Relaxed structures: NiAgCu2

In NiAgCu2, every Ni atom was replaced by Al or In. Each began in the structure of NiAgCu2, and the atoms and the lattice relaxed within its symmetry.

NiAgCu2 (P-3m1), spin-polarized, relaxed in PBEsol (VASP):
{"group": "P-3m1", "cell": {"a": 2.625, "c": 8.417}, "sites": [["Ag", "1a", 0, 0, 0], ["Cu", "2d", "1/3", "2/3", 0.2684], ["Ni", "1b", 0, 0, 0.5]]}

NiAgCu2 (P-3m1), spin-polarized, relaxed in WC (Quantum ESPRESSO):
{"group": "P-3m1", "cell": {"a": 2.628, "c": 8.418}, "sites": [["Ag", "1a", 0, 0, 0], ["Cu", "2d", "1/3", "2/3", 0.2689], ["Ni", "1b", 0, 0, 0.5]]}

NiAgCu2 (P-3m1), spin-polarized, relaxed in SCAN (VASP):
{"group": "P-3m1", "cell": {"a": 2.63, "c": 8.42}, "sites": [["Ag", "1a", 0, 0, 0], ["Cu", "2d", "1/3", "2/3", 0.2686], ["Ni", "1b", 0, 0, 0.5]]}

NiAgCu2 (P-3m1), spin-polarized, relaxed in LDA (SIESTA):
{"group": "P-3m1", "cell": {"a": 2.597, "c": 8.291}, "sites": [["Ag", "1a", 0, 0, 0], ["Cu", "2d", "1/3", "2/3", 0.2689], ["Ni", "1b", 0, 0, 0.5]]}

AlAgCu2 (P-3m1), relaxed in WC (Quantum ESPRESSO):
{"group": "P-3m1", "cell": {"a": 2.755, "c": 8.354}, "sites": [["Ag", "1a", 0, 0, 0], ["Al", "1b", 0, 0, 0.5], ["Cu", "2d", "1/3", "2/3", 0.2632]]}

AlAgCu2 (P-3m1), relaxed in LDA (SIESTA):
{"group": "P-3m1", "cell": {"a": 2.718, "c": 8.269}, "sites": [["Ag", "1a", 0, 0, 0], ["Al", "1b", 0, 0, 0.5], ["Cu", "2d", "1/3", "2/3", 0.2618]]}

InAgCu2 (P-3m1), unstable to distortion according to a learned potential, relaxed in WC (Quantum ESPRESSO):
{"group": "P-3m1", "cell": {"a": 2.933, "c": 8.407}, "sites": [["Ag", "1a", 0, 0, 0], ["Cu", "2d", "1/3", "2/3", 0.2447], ["In", "1b", 0, 0, 0.5]]}

InAgCu2 (P-3m1), unstable to distortion according to a learned potential, relaxed in SCAN (VASP):
{"group": "P-3m1", "cell": {"a": 2.954, "c": 8.396}, "sites": [["Ag", "1a", 0, 0, 0], ["Cu", "2d", "1/3", "2/3", 0.2451], ["In", "1b", 0, 0, 0.5]]}

InAgCu2 (P-3m1), unstable to distortion according to a learned potential, relaxed in LDA (SIESTA):
{"group": "P-3m1", "cell": {"a": 2.878, "c": 8.4}, "sites": [["Ag", "1a", 0, 0, 0], ["Cu", "2d", "1/3", "2/3", 0.2428], ["In", "1b", 0, 0, 0.5]]}

AlAgCu2 (P-3m1), held on the lattice of NiAgCu2, relaxed in PBEsol (VASP):
{"group": "P-3m1", "cell": {"a": 2.625, "c": 8.416}, "sites": [["Ag", "1a", 0, 0, 0], ["Al", "1b", 0, 0, 0.5], ["Cu", "2d", "1/3", "2/3", 0.2623]]}

AlAgCu2 (P-3m1), held on the lattice of NiAgCu2, relaxed in WC (Quantum ESPRESSO):
{"group": "P-3m1", "cell": {"a": 2.628, "c": 8.418}, "sites": [["Ag", "1a", 0, 0, 0], ["Al", "1b", 0, 0, 0.5], ["Cu", "2d", "1/3", "2/3", 0.2631]]}

AlAgCu2 (P-3m1), held on the lattice of NiAgCu2, relaxed in LDA (SIESTA):
{"group": "P-3m1", "cell": {"a": 2.597, "c": 8.291}, "sites": [["Ag", "1a", 0, 0, 0], ["Al", "1b", 0, 0, 0.5], ["Cu", "2d", "1/3", "2/3", 0.262]]}
